Relaxed structures from a DFT study of interstitial Ta in AlAs (F-43m)

They can include metastable forms and reference structures, such as a clean host or a free molecule. Learned potentials proposed many of the starting structures, and made any amorphous part.

A periodic cell (Al27As27Ta, charge +3, net moment 2 μB), relaxed in r2SCAN with forces of up to 0.14 eV/Å left:
55
Lattice="-8.5181 0 8.5181 0 8.5181 8.5181 -8.5181 8.5181 0" pbc="T T T"
Al -2.798 2.794 0.033
Al -5.715 5.695 0.032
Al -8.504 8.515 0.014
Al -8.482 5.698 2.809
Al -11.313 8.516 2.822
Al -5.702 8.508 2.821
Al -8.534 11.31 2.824
Al -5.656 2.832 2.863
Al -2.84 5.66 2.863
As -4.247 4.248 4.274
As -7.074 7.083 4.276
As -9.936 9.926 4.283
Al -8.524 8.481 5.64
Al -8.479 2.791 5.721
Al -5.654 5.66 5.684
Al -14.219 8.515 5.721
Al -2.791 8.511 5.725
Al -11.356 11.348 5.684
Al -8.53 14.216 5.739
Al -11.236 5.774 5.785
Al -5.87 11.267 5.879
As -7.076 4.256 7.102
As -4.244 7.084 7.101
As -12.762 9.928 7.101
As -9.93 12.747 7.109
As -9.876 7.116 7.169
As -7.161 9.811 7.19
Al -8.508 5.604 8.53
Al -11.407 8.482 8.514
Al -5.607 8.483 8.549
Al -14.215 11.312 8.509
Al -8.508 11.37 8.533
Al -11.296 14.217 8.513
As -7.145 7.122 9.89
As -9.858 9.813 9.877
As -15.614 9.934 9.945
As -9.913 15.617 9.945
As -9.938 4.255 9.96
As -12.769 7.081 9.962
As -4.253 9.93 9.961
As -7.084 12.746 9.954
As -12.744 12.756 9.954
Al -11.15 11.275 11.181
Al -5.778 5.773 11.267
Al -8.492 8.484 11.424
As -9.939 7.084 12.789
As -7.078 9.927 12.78
As -12.767 10.001 12.792
Ta -12.769 12.711 12.792
As -15.61 12.754 12.81
As -9.923 12.755 12.771
As -12.768 15.586 12.788
As -9.914 9.934 15.639
As -12.79 12.753 15.621
As -15.615 15.616 15.638

A periodic cell (Al27As27Ta, charge +1, net moment 2 μB), relaxed in r2SCAN with forces of up to 0.15 eV/Å left:
55
Lattice="-8.5181 0 8.5181 0 8.5181 8.5181 -8.5181 8.5181 0" pbc="T T T"
Al -0.026 2.813 2.828
Al -2.862 5.664 2.84
Al -5.706 8.521 2.816
As -7.104 7.08 4.238
As -4.27 4.234 4.251
As -9.951 9.917 4.256
Al -8.525 8.489 5.636
Al -5.681 5.664 5.659
Al -2.838 8.516 5.681
Al -11.369 11.335 5.67
Al -8.545 14.193 5.713
Al -11.262 5.75 5.778
Al -5.832 11.282 5.767
As -7.102 4.248 7.075
As -9.888 7.116 7.149
As -4.257 7.078 7.08
As -12.785 9.917 7.086
As -7.137 9.85 7.137
As -9.942 12.741 7.095
Al -5.694 2.815 8.495
Al -8.517 5.616 8.522
Al -11.402 8.488 8.511
Al -5.644 8.476 8.52
Al -8.524 11.339 8.511
Al -2.847 11.334 8.513
Al -11.325 14.191 8.495
Al -5.728 14.194 8.508
As -9.963 4.248 9.938
As -12.801 7.08 9.934
As -7.132 7.097 9.904
As -9.897 9.848 9.896
As -15.63 9.948 9.927
As -4.27 9.921 9.934
As -12.755 12.77 9.883
As -7.114 12.751 9.927
As -9.938 15.623 9.911
Al -11.267 11.274 11.206
Al -5.771 5.7 11.272
Al -5.69 11.337 11.349
Al -8.532 14.194 11.313
Al -11.35 17.014 11.337
Al -8.517 8.475 11.391
As -9.959 7.079 12.779
As -7.107 9.921 12.768
As -12.785 9.958 12.766
As -15.679 12.774 12.798
Ta -12.796 12.784 12.76
As -9.957 12.77 12.752
As -12.771 15.612 12.786
Al -8.529 11.334 14.19
Al -14.223 17.014 14.206
As -9.951 9.942 15.606
As -12.802 12.772 15.604
As -15.647 15.623 15.62
Al -8.53 8.533 17.028

A periodic cell (Al27As27Ta, charge -1), relaxed in r2SCAN with forces of up to 0.17 eV/Å left:
55
Lattice="-8.5181 0 8.5181 0 8.5181 8.5181 -8.5181 8.5181 0" pbc="T T T"
Al -2.84 5.678 2.841
Al -11.354 8.511 2.846
Al -8.497 11.355 2.866
As -7.099 7.091 4.244
As -4.258 4.25 4.262
As -9.932 9.935 4.264
Al -11.316 5.741 5.728
Al -5.68 5.679 5.679
Al -14.194 8.51 5.685
Al -8.516 8.496 5.659
Al -5.743 11.291 5.745
Al -11.349 11.35 5.69
Al -8.501 14.187 5.702
As -7.09 4.241 7.093
As -9.913 7.098 7.126
As -4.242 7.088 7.098
As -12.775 9.935 7.106
As -7.112 9.892 7.124
As -9.929 12.772 7.109
Al -8.525 0.024 8.514
Al -8.514 5.633 8.524
Al -11.379 8.496 8.523
Al -5.648 8.495 8.525
Al -14.174 11.355 8.539
Al -8.516 11.356 8.523
Al -2.862 11.362 8.503
Al -11.334 14.188 8.535
Al -5.702 14.194 8.505
As -12.795 7.09 9.941
As -7.115 7.1 9.923
As -15.618 9.948 9.938
As -9.914 9.892 9.926
As -4.256 9.938 9.94
As -12.757 12.8 9.917
As -7.107 12.777 9.932
As -9.93 15.645 9.928
As -9.944 4.241 9.95
Al -5.716 5.739 11.321
Al -11.295 11.293 11.292
Al -8.536 14.194 11.337
Al -14.2 8.528 11.358
Al -8.513 8.495 11.389
Al -5.687 11.353 11.352
As -9.938 7.088 12.795
As -12.786 9.919 12.769
As -7.099 9.937 12.782
As -15.635 12.8 12.798
Ta -12.779 12.794 12.778
As -9.922 12.808 12.753
As -12.776 15.658 12.781
Al -11.364 8.528 14.19
Al -8.538 11.363 14.174
As -9.949 9.954 15.607
As -12.804 12.807 15.64
As -15.63 15.644 15.627

A periodic cell (Al27As27Ta, charge +5), relaxed in r2SCAN with forces of up to 0.17 eV/Å left:
55
Lattice="-8.5181 0 8.5181 0 8.5181 8.5181 -8.5181 8.5181 0" pbc="T T T"
Al -0.131 0.104 0.114
Al -2.738 2.709 0.106
Al -5.684 5.679 0.227
Al -2.729 0.104 2.714
Al -0.126 2.708 2.72
Al -5.673 2.85 2.854
Al -2.879 5.643 2.857
Al -8.495 5.673 2.867
Al -5.7 8.47 2.869
As -4.276 4.247 4.259
As -7.094 7.07 4.268
As -9.94 9.918 4.306
Al -5.695 0.235 5.667
Al -8.509 2.849 5.684
Al -2.873 2.85 5.659
Al -5.689 5.65 5.674
Al -11.137 5.679 5.677
Al -0.249 5.682 5.659
Al -8.492 8.47 5.665
Al -2.886 8.473 5.681
Al -5.692 11.12 5.67
As -7.106 4.247 7.084
As -9.919 7.127 7.136
As -4.282 7.072 7.078
As -7.139 9.902 7.123
As -12.752 9.959 7.13
As -9.973 12.739 7.117
Al -5.707 2.85 8.488
Al -8.506 5.643 8.482
Al -2.882 5.674 8.48
Al -11.35 8.53 8.53
Al -5.677 8.473 8.476
Al -8.535 11.344 8.517
As -9.95 4.284 9.93
As -7.161 7.132 9.891
As -15.579 9.918 9.941
As -4.316 9.918 9.923
As -9.954 9.956 9.925
As -12.766 12.739 9.905
As -9.947 15.543 9.933
As -12.744 7.128 9.963
As -7.135 12.737 9.957
Al -5.704 5.683 11.11
Al -8.556 8.533 11.322
Al -11.365 11.344 11.341
As -9.986 7.131 12.719
As -12.758 9.903 12.739
As -7.155 9.961 12.723
As -9.925 12.737 12.742
As -15.63 12.758 12.77
As -12.79 15.597 12.771
Ta -14.208 14.178 14.189
As -9.958 9.919 15.56
As -12.787 12.756 15.609
As -15.629 15.597 15.607

A periodic cell (Al27As27Ta, net moment 1 μB), relaxed in r2SCAN with forces of up to 0.16 eV/Å left:
55
Lattice="-8.5181 0 8.5181 0 8.5181 8.5181 -8.5181 8.5181 0" pbc="T T T"
Al -2.858 5.666 2.835
Al -8.526 11.342 2.845
As -7.103 7.078 4.233
As -4.27 4.235 4.25
As -9.943 9.922 4.257
Al -8.538 8.468 5.641
Al -11.316 5.728 5.707
Al -5.683 5.666 5.665
Al -11.364 11.336 5.676
Al -8.527 14.181 5.708
Al -5.82 11.291 5.79
As -7.097 4.239 7.08
As -9.927 7.074 7.115
As -4.25 7.075 7.085
As -7.142 9.835 7.131
As -12.787 9.924 7.094
As -9.937 12.743 7.102
Al -8.527 5.614 8.512
Al -11.404 8.47 8.5
Al -5.65 8.469 8.525
Al -14.196 11.345 8.518
Al -8.527 11.322 8.513
Al -2.863 11.348 8.5
Al -11.326 14.18 8.516
Al -5.732 14.186 8.5
As -9.96 4.238 9.94
As -12.81 7.077 9.935
As -7.127 7.073 9.909
As -9.912 9.835 9.896
As -15.631 9.948 9.928
As -4.267 9.926 9.929
As -7.119 12.749 9.918
As -12.747 12.768 9.908
As -9.937 15.635 9.917
Al -11.238 11.293 11.231
Al -5.738 5.721 11.313
Al -14.215 8.531 11.346
Al -2.837 8.508 11.345
Al -5.694 11.338 11.343
Al -8.533 14.187 11.309
Al -8.514 8.468 11.383
As -9.921 12.774 12.726
As -9.954 7.077 12.784
As -7.111 9.924 12.767
As -12.791 9.974 12.767
As -15.655 12.767 12.807
Ta -12.789 12.772 12.768
As -12.788 15.66 12.767
Al -11.366 8.528 14.187
Al -5.697 8.507 14.196
Al -8.532 11.347 14.173
As -9.952 9.952 15.6
As -12.834 12.772 15.625
As -15.643 15.634 15.614
Al -8.533 8.537 17.022

A periodic cell (Al27As27Ta, charge +2, net moment 3 μB), relaxed in r2SCAN with forces of up to 0.15 eV/Å left:
55
Lattice="-8.5181 0 8.5181 0 8.5181 8.5181 -8.5181 8.5181 0" pbc="T T T"
Al -2.808 2.797 0.022
Al -5.697 5.685 0.023
Al -8.507 8.507 0.013
Al -8.498 5.685 2.824
Al -11.319 8.511 2.828
Al -5.693 8.492 2.828
Al -8.516 11.314 2.832
Al -5.662 2.828 2.858
Al -2.835 5.657 2.859
As -4.247 4.243 4.274
As -7.083 7.077 4.274
As -9.93 9.926 4.279
Al -8.5 2.797 5.712
Al -5.661 5.657 5.686
Al -14.212 8.51 5.718
Al -8.506 8.496 5.653
Al -2.803 8.493 5.717
Al -11.35 11.345 5.689
Al -8.515 14.205 5.723
Al -11.236 5.779 5.803
Al -5.782 11.228 5.804
As -7.082 4.245 7.104
As -4.248 7.077 7.106
As -12.761 9.925 7.107
As -9.928 12.756 7.11
As -9.867 7.135 7.173
As -7.137 9.861 7.165
Al -8.507 5.611 8.531
Al -11.388 8.496 8.532
Al -5.623 8.498 8.531
Al -14.208 11.313 8.522
Al -8.506 11.369 8.532
Al -11.314 14.205 8.523
As -7.15 7.14 9.887
As -15.61 9.919 9.946
As -9.876 9.861 9.9
As -12.759 12.763 9.949
As -9.917 15.612 9.944
As -9.933 4.246 9.957
As -12.765 7.077 9.957
As -4.252 9.927 9.957
As -7.085 12.756 9.955
Al -5.781 5.781 11.256
Al -11.236 11.228 11.255
Al -8.508 8.498 11.413
As -9.932 7.077 12.789
As -12.768 9.926 12.789
As -7.083 9.927 12.785
As -15.606 12.763 12.798
Ta -12.769 12.774 12.787
As -9.93 12.764 12.78
As -12.766 15.607 12.79
As -9.923 9.921 15.635
As -12.776 12.764 15.628
As -15.612 15.611 15.639

A periodic cell (Al27As27Ta, charge +4, net moment 1 μB), relaxed in r2SCAN with forces of up to 0.12 eV/Å left:
55
Lattice="-8.5181 0 8.5181 0 8.5181 8.5181 -8.5181 8.5181 0" pbc="T T T"
Al -0.123 0.096 0.1
Al -2.765 2.757 0.081
Al -5.697 5.692 0.205
Al -2.745 0.096 2.721
Al -0.109 2.747 2.734
Al -5.675 2.839 2.854
Al -8.503 5.665 2.86
Al -2.871 5.652 2.857
Al -5.7 8.477 2.86
As -4.276 4.25 4.256
As -7.101 7.074 4.261
As -9.941 9.926 4.291
Al -5.706 0.156 5.658
Al -8.509 2.84 5.686
Al -2.874 2.844 5.66
Al -11.159 5.69 5.664
Al -5.691 5.656 5.671
Al -0.2 5.7 5.664
Al -8.503 8.478 5.662
Al -2.876 8.479 5.684
Al -5.689 11.132 5.672
As -7.107 4.25 7.084
As -9.922 7.124 7.13
As -4.281 7.075 7.081
As -12.772 9.941 7.109
As -7.138 9.898 7.121
As -9.968 12.746 7.103
Al -5.705 2.843 8.486
Al -8.508 5.651 8.488
Al -2.879 5.668 8.482
Al -11.358 8.528 8.522
Al -5.677 8.479 8.485
Al -8.536 11.345 8.513
As -9.95 4.29 9.93
As -7.151 7.129 9.899
As -15.59 9.926 9.939
As -4.306 9.928 9.92
As -9.957 9.954 9.924
As -12.778 12.746 9.909
As -9.949 15.551 9.931
As -12.748 7.124 9.961
As -7.13 12.733 9.957
Al -5.7 5.699 11.157
Al -8.553 8.531 11.326
Al -11.369 11.346 11.342
As -9.977 7.128 12.73
As -12.758 9.897 12.741
As -7.145 9.947 12.735
As -9.924 12.732 12.748
As -12.733 15.585 12.748
As -15.621 12.71 12.777
Ta -14.216 14.194 14.182
As -9.961 9.929 15.574
As -12.787 12.74 15.61
As -15.65 15.586 15.666

A periodic cell (Al64As64Ta, charge +3, net moment 2 μB), relaxed in r2SCAN:
129
Lattice="-11.3574 0 11.3574 0 11.3574 11.3574 -11.3574 11.3574 0" pbc="T T T"
Al -0.019 0.015 0.02
Al -2.819 2.82 0.018
Al -5.643 5.647 0.018
Al -8.561 8.547 0.016
Al -2.816 0.016 2.818
Al -5.663 2.837 2.844
Al -0.016 2.82 2.821
Al -8.513 5.678 2.85
Al -2.844 5.659 2.844
Al -11.35 8.527 2.844
Al -5.684 8.511 2.85
Al -8.533 11.352 2.846
As -4.265 4.26 4.266
As -7.097 7.094 4.26
As -9.928 9.928 4.267
As -12.774 12.775 4.263
Al -5.644 0.012 5.644
Al -0.022 5.645 5.643
Al -14.174 8.548 5.635
Al -8.512 2.844 5.682
Al -2.844 2.836 5.665
Al -11.344 5.678 5.681
Al -5.683 5.678 5.683
Al -8.511 8.508 5.683
Al -2.852 8.511 5.684
Al -5.684 11.347 5.684
Al -11.348 11.353 5.663
As -7.098 4.256 7.097
As -9.934 7.094 7.097
As -4.261 7.094 7.098
As -12.771 9.928 7.094
As -7.097 9.935 7.098
As -15.621 12.773 7.099
As -9.922 12.78 7.095
As -12.782 15.62 7.096
Al -8.551 0.011 8.549
Al -11.351 2.836 8.531
Al -5.683 2.843 8.512
Al -8.512 5.678 8.512
Al -2.85 5.678 8.514
Al -11.343 8.51 8.511
Al -5.683 8.508 8.512
Al -8.51 11.347 8.512
Al -14.173 11.371 8.489
Al -2.846 11.352 8.533
Al -11.402 14.147 8.48
Al -14.171 5.644 8.551
Al -0.019 8.548 8.559
Al -16.912 8.642 8.629
Al -8.726 16.948 8.716
As -9.929 4.26 9.93
As -12.769 7.099 9.933
As -7.097 7.094 9.935
As -9.93 9.934 9.93
As -4.267 9.928 9.928
As -18.455 12.773 9.93
As -12.786 12.764 9.944
As -7.092 12.781 9.922
As -15.621 15.616 9.932
As -12.781 18.449 9.936
As -15.544 9.992 10.011
As -10.034 15.489 10.036
Al -5.681 5.678 11.345
Al -8.51 8.511 11.344
Al -11.346 11.345 11.346
Al -5.66 11.352 11.349
Al -14.208 14.199 11.345
Al -8.531 2.836 11.351
Al -11.351 5.66 11.352
Al -14.163 8.486 11.389
Al -2.844 8.527 11.351
Al -17.065 11.371 11.379
Al -8.478 14.147 11.402
Al -11.391 17.055 11.39
As -12.776 4.264 12.776
As -15.62 7.098 12.782
As -9.933 7.1 12.77
As -18.46 9.927 12.779
As -12.777 9.948 12.775
As -7.093 9.928 12.772
As -21.289 12.775 12.777
As -15.611 12.764 12.767
As -9.944 12.765 12.785
As -4.262 12.775 12.775
As -18.457 15.621 12.772
As -12.777 15.599 12.777
As -7.095 15.621 12.78
As -15.617 18.448 12.772
As -9.935 18.448 12.78
As -12.776 21.282 12.776
Al -8.552 5.647 14.175
Al -11.39 8.487 14.162
Al -5.633 8.548 14.178
Al -14.208 11.345 14.206
Al -8.489 11.372 14.172
Al -17.074 14.148 14.151
Al -11.345 14.2 14.208
Al -14.163 17.055 14.163
As -10.011 9.994 15.54
As -15.52 15.491 15.519
As -12.783 7.099 15.619
As -15.624 9.933 15.622
As -18.459 12.781 15.631
As -12.768 12.765 15.607
As -7.099 12.773 15.621
As -21.312 15.612 15.598
As -9.932 15.617 15.62
As -18.442 18.447 15.632
As -12.771 18.448 15.616
As -15.599 21.31 15.601
Al -16.829 16.952 16.836
Al -8.638 8.642 16.919
Al -19.907 14.206 17.006
Al -11.381 11.372 17.062
Al -14.151 14.148 17.072
As -15.626 18.447 18.444
As -12.782 9.928 18.458
As -15.629 12.781 18.458
As -9.931 12.773 18.452
As -12.77 15.618 18.455
As -18.455 15.702 18.456
As -21.282 18.446 18.466
Ta -18.456 18.401 18.455
As -18.455 21.264 18.454
Al -17.002 14.206 19.905
As -12.777 12.775 21.29
As -15.596 15.611 21.312
As -18.469 18.446 21.274
As -21.31 21.31 21.308

A periodic cell (Al64As64Ta, charge +1, net moment 2 μB), relaxed in r2SCAN:
129
Lattice="-11.3574 0 11.3574 0 11.3574 11.3574 -11.3574 11.3574 0" pbc="T T T"
Al -0.012 0.016 0.009
Al -2.833 2.837 0.007
Al -2.83 0.015 2.828
Al -5.673 2.842 2.843
Al -0.008 2.838 2.831
Al -8.517 5.682 2.841
Al -2.846 5.673 2.841
Al -11.358 8.527 2.839
Al -5.686 8.518 2.84
Al -8.527 11.359 2.841
As -4.263 4.264 4.263
As -7.1 7.101 4.259
As -9.936 9.938 4.261
As -12.777 12.784 4.259
Al -8.516 2.838 5.68
Al -2.844 2.839 5.674
Al -11.356 5.682 5.679
Al -5.684 5.68 5.681
Al -0.013 5.665 5.667
Al -8.517 8.518 5.68
Al -2.845 8.518 5.684
Al -17.019 11.355 5.667
Al -11.356 11.359 5.669
Al -5.685 11.362 5.681
As -7.1 4.257 7.097
As -9.938 7.101 7.097
As -4.263 7.101 7.097
As -12.78 9.932 7.087
As -7.1 9.943 7.097
As -15.619 12.777 7.097
As -9.93 12.785 7.088
As -12.784 15.617 7.097
Al -11.355 2.842 8.523
Al -5.682 2.838 8.515
Al -8.515 5.68 8.513
Al -2.846 5.681 8.516
Al -11.357 8.518 8.511
Al -5.683 8.519 8.514
Al -19.889 11.354 8.533
Al -14.171 11.377 8.497
Al -8.515 11.362 8.513
Al -2.846 11.359 8.525
Al -11.377 14.175 8.498
Al -0.016 8.534 8.551
Al -16.923 8.641 8.631
Al -8.675 16.961 8.617
As -9.933 4.264 9.933
As -12.778 7.097 9.93
As -7.099 7.101 9.934
As -9.931 9.935 9.927
As -4.263 9.937 9.933
As -18.458 12.776 9.934
As -12.774 12.777 9.944
As -7.091 12.785 9.928
As -15.622 15.619 9.932
As -12.788 18.455 9.943
As -15.541 10.002 10.013
As -9.995 15.548 10.006
Al -11.345 11.349 11.35
Al -14.204 14.2 11.349
Al -8.543 19.886 11.346
Al -8.523 2.84 11.353
Al -11.356 5.673 11.351
Al -5.681 5.681 11.351
Al -14.165 8.497 11.389
Al -8.513 8.518 11.352
Al -2.841 8.524 11.356
Al -17.057 11.377 11.383
Al -5.671 11.359 11.35
Al -8.494 14.169 11.384
Al -11.38 17.051 11.381
As -12.779 4.268 12.776
As -15.624 7.098 12.776
As -9.935 7.098 12.77
As -18.467 9.932 12.774
As -12.77 9.947 12.784
As -7.089 9.935 12.772
As -21.295 12.784 12.777
As -15.61 12.776 12.779
As -9.938 12.77 12.783
As -4.264 12.784 12.774
As -18.458 15.619 12.771
As -12.775 15.603 12.777
As -7.094 15.624 12.776
As -15.612 18.455 12.767
As -9.937 18.461 12.778
As -12.779 21.3 12.775
Al -8.53 5.667 14.187
Al -11.372 8.498 14.182
Al -14.204 11.348 14.209
Al -8.496 11.364 14.183
Al -17.056 14.174 14.175
Al -11.347 14.198 14.206
Al -14.171 17.051 14.172
Al -17.003 19.89 14.183
As -12.785 7.098 15.619
As -15.628 9.935 15.623
As -9.977 9.972 15.576
As -18.466 12.786 15.624
As -12.77 12.769 15.614
As -7.095 12.776 15.62
As -15.545 15.545 15.554
As -21.307 15.625 15.605
As -9.933 15.622 15.621
As -18.431 18.453 15.578
As -12.776 18.461 15.617
As -15.609 21.312 15.602
Al -16.931 16.953 16.881
Al -8.612 8.572 16.951
Al -19.889 14.224 17.024
Al -14.209 19.886 17.012
Al -11.37 11.364 17.057
Al -14.169 14.168 17.059
Ta -18.464 18.463 18.448
As -12.783 9.936 18.464
As -15.625 12.784 18.462
As -9.935 12.776 18.458
As -12.778 15.624 18.459
As -18.452 15.66 18.456
As -21.343 18.455 18.478
As -15.645 18.46 18.452
As -18.437 21.302 18.473
Al -17.024 14.217 19.885
Al -14.206 17.029 19.883
As -12.781 12.784 21.291
As -15.609 15.618 21.303
As -18.457 18.462 21.269
As -21.31 21.312 21.303
Al -17.027 17.029 22.707

A periodic cell (Al64As64Ta, charge -1), relaxed in r2SCAN:
129
Lattice="-11.3574 0 11.3574 0 11.3574 11.3574 -11.3574 11.3574 0" pbc="T T T"
Al -0.005 0.009 0.002
Al -2.837 0.009 2.834
Al -2.841 5.681 2.841
Al -8.52 11.354 2.839
As -4.257 4.258 4.257
As -7.099 7.098 4.258
As -9.941 9.939 4.256
As -12.774 12.783 4.257
Al -5.677 5.676 5.678
Al -8.521 8.518 5.675
Al -11.358 11.354 5.677
Al -5.681 11.361 5.679
Al -14.197 14.195 5.682
As -7.098 4.258 7.098
As -9.939 7.098 7.097
As -4.257 7.097 7.099
As -12.779 9.933 7.083
As -7.098 9.935 7.098
As -15.616 12.778 7.094
As -9.935 12.774 7.086
As -12.778 15.614 7.096
Al -8.519 5.676 8.519
Al -11.366 8.517 8.513
Al -5.676 8.517 8.521
Al -14.186 11.359 8.501
Al -8.517 11.361 8.515
Al -2.839 11.354 8.518
Al -17.035 14.191 8.519
Al -11.366 14.178 8.504
Al -14.19 17.035 8.521
Al -11.339 19.871 8.533
Al -16.977 8.588 8.579
Al -8.593 16.964 8.592
As -9.939 4.258 9.939
As -12.781 7.089 9.928
As -7.097 7.097 9.939
As -9.932 9.93 9.931
As -4.257 9.939 9.939
As -18.46 12.779 9.938
As -12.777 12.771 9.939
As -7.088 12.774 9.933
As -15.617 15.618 9.937
As -12.78 18.461 9.942
As -15.582 9.967 9.972
As -9.974 15.57 9.977
Al -14.203 2.85 11.351
Al -11.356 5.681 11.355
Al -14.187 8.499 11.367
Al -8.513 8.516 11.366
Al -11.351 11.345 11.353
Al -17.053 11.359 11.368
Al -5.678 11.354 11.357
Al -19.872 14.195 11.357
Al -14.199 14.194 11.354
Al -8.503 14.177 11.368
Al -17.033 17.035 11.363
Al -11.366 17.047 11.367
Al -14.194 19.872 11.359
As -12.779 4.266 12.775
As -15.625 7.089 12.774
As -9.929 7.088 12.78
As -18.471 9.933 12.776
As -12.775 9.933 12.778
As -7.084 9.932 12.778
As -21.296 12.783 12.78
As -15.614 12.77 12.776
As -9.938 12.77 12.779
As -4.26 12.784 12.771
As -18.458 15.614 12.775
As -12.776 15.611 12.777
As -7.095 15.616 12.778
As -15.612 18.461 12.774
As -9.942 18.464 12.779
As -12.778 21.303 12.776
Al -11.356 2.847 14.198
Al -17.041 8.517 14.189
Al -11.365 8.498 14.189
Al -14.201 11.346 14.202
Al -8.499 11.359 14.188
Al -17.05 14.177 14.187
Al -11.353 14.194 14.201
Al -5.681 14.196 14.197
Al -19.856 17.036 14.218
Al -14.186 17.047 14.188
Al -8.521 17.037 14.19
Al -17.02 19.872 14.214
Al -11.36 19.873 14.194
As -12.773 7.087 15.625
As -15.622 9.93 15.622
As -9.969 9.966 15.584
As -18.468 12.774 15.619
As -12.775 12.77 15.616
As -7.092 12.777 15.618
As -21.299 15.623 15.612
As -15.578 15.57 15.579
As -9.936 15.619 15.618
As -18.441 18.471 15.596
As -12.775 18.464 15.612
As -15.61 21.317 15.605
Al -14.188 8.516 17.04
Al -8.574 8.584 16.978
Al -19.876 14.216 17.035
Al -8.518 14.19 17.036
Al -16.964 16.965 16.958
Al -11.364 17.037 17.033
Al -14.216 19.877 17.019
Al -17.036 22.701 17.04
Al -11.365 11.359 17.054
Al -14.185 14.178 17.051
Al -22.692 17.037 17.056
As -18.461 15.602 18.45
As -15.602 18.476 18.435
As -12.775 9.932 18.47
As -15.62 12.774 18.466
As -9.936 12.777 18.462
As -12.777 15.617 18.459
As -21.313 18.471 18.47
Ta -18.455 18.453 18.456
As -18.456 21.323 18.456
Al -17.042 14.217 19.869
Al -11.357 14.196 19.872
Al -14.222 17.042 19.854
Al -19.871 22.701 19.876
As -12.783 12.785 21.294
As -15.619 15.626 21.292
As -18.476 18.476 21.312
As -21.306 21.317 21.302
Al -17.057 17.042 22.691
Al -19.893 19.877 22.696

A periodic cell (Al64As64Ta, net moment 1 μB), relaxed in r2SCAN:
129
Lattice="-11.3574 0 11.3574 0 11.3574 11.3574 -11.3574 11.3574 0" pbc="T T T"
Al -0.007 0.016 0.007
Al -2.832 0.016 2.833
Al -5.679 2.843 2.842
Al -8.519 5.681 2.839
Al -2.844 5.678 2.844
Al -11.359 8.52 2.837
Al -5.685 8.52 2.838
Al -8.524 11.36 2.844
As -4.261 4.261 4.262
As -7.1 7.101 4.26
As -9.939 9.939 4.258
As -12.774 12.788 4.26
Al -8.516 2.837 5.681
Al -2.841 2.841 5.681
Al -11.357 5.681 5.678
Al -5.681 5.68 5.681
Al -8.518 8.521 5.679
Al -2.839 8.519 5.685
Al -17.026 11.358 5.675
Al -11.353 11.361 5.674
Al -5.683 11.366 5.682
Al -11.353 17.034 5.686
As -7.098 4.259 7.099
As -9.936 7.101 7.098
As -4.26 7.101 7.101
As -12.775 9.934 7.085
As -7.098 9.942 7.099
As -15.615 12.78 7.099
As -9.929 12.785 7.088
As -12.78 15.617 7.098
Al -8.525 0.001 8.525
Al -11.354 2.842 8.518
Al -8.515 5.68 8.518
Al -2.84 5.68 8.52
Al -11.357 8.52 8.513
Al -5.678 8.52 8.52
Al -14.188 11.356 8.501
Al -8.514 11.366 8.516
Al -2.843 11.36 8.525
Al -17.037 14.195 8.519
Al -11.381 14.167 8.502
Al -11.352 19.878 8.547
Al -16.968 8.592 8.574
Al -8.656 16.983 8.648
As -9.935 4.262 9.936
As -12.773 7.095 9.932
As -7.097 7.101 9.939
As -9.928 9.936 9.931
As -4.258 9.938 9.94
As -18.459 12.779 9.938
As -12.783 12.763 9.941
As -7.085 12.787 9.927
As -15.619 15.618 9.937
As -12.783 18.456 9.946
As -15.581 9.959 9.974
As -9.997 15.54 9.999
Al -8.549 19.879 11.348
Al -14.197 2.847 11.358
Al -8.517 2.842 11.357
Al -11.352 5.678 11.355
Al -14.182 8.497 11.372
Al -8.511 8.519 11.361
Al -11.35 11.345 11.354
Al -17.056 11.356 11.366
Al -5.673 11.36 11.355
Al -14.205 14.191 11.352
Al -8.498 14.168 11.382
Al -17.035 17.037 11.36
Al -11.376 17.042 11.378
Al -14.194 19.877 11.362
As -12.778 4.27 12.777
As -15.623 7.095 12.78
As -9.931 7.095 12.777
As -18.472 9.932 12.777
As -12.777 9.935 12.778
As -7.082 9.931 12.78
As -21.294 12.788 12.781
As -15.617 12.764 12.773
As -9.936 12.763 12.785
As -4.261 12.788 12.774
As -18.458 15.62 12.778
As -12.777 15.598 12.779
As -7.094 15.621 12.778
As -15.609 18.456 12.773
As -9.944 18.458 12.782
As -12.777 21.306 12.778
Al -11.359 2.847 14.196
Al -11.371 8.497 14.186
Al -14.203 11.345 14.204
Al -8.496 11.356 14.191
Al -17.055 14.169 14.177
Al -11.348 14.191 14.206
Al -19.87 17.037 14.207
Al -14.177 17.042 14.18
Al -17.005 19.877 14.207
As -12.78 7.094 15.624
As -15.626 9.936 15.626
As -9.972 9.96 15.583
As -18.47 12.787 15.628
As -12.771 12.763 15.616
As -7.094 12.779 15.619
As -15.557 15.541 15.56
As -21.302 15.631 15.611
As -9.934 15.619 15.62
As -18.427 18.453 15.6
As -12.771 18.459 15.611
As -15.607 21.319 15.609
Al -16.899 16.986 16.909
Al -8.584 8.588 16.981
Al -19.878 14.238 17.039
Al -14.202 19.881 17.009
Al -11.365 11.356 17.057
Al -14.172 14.168 17.055
As -15.591 18.453 18.427
As -12.778 9.932 18.471
As -15.626 12.785 18.468
As -9.938 12.779 18.459
As -12.774 15.619 18.459
As -18.458 15.682 18.456
As -21.319 18.451 18.484
Ta -18.455 18.453 18.457
As -18.457 21.341 18.456
Al -17.035 14.239 19.873
Al -14.201 17.036 19.871
As -12.781 12.788 21.294
As -15.611 15.632 21.3
As -18.487 18.453 21.311
As -21.306 21.319 21.303
Al -17.041 17.039 22.705
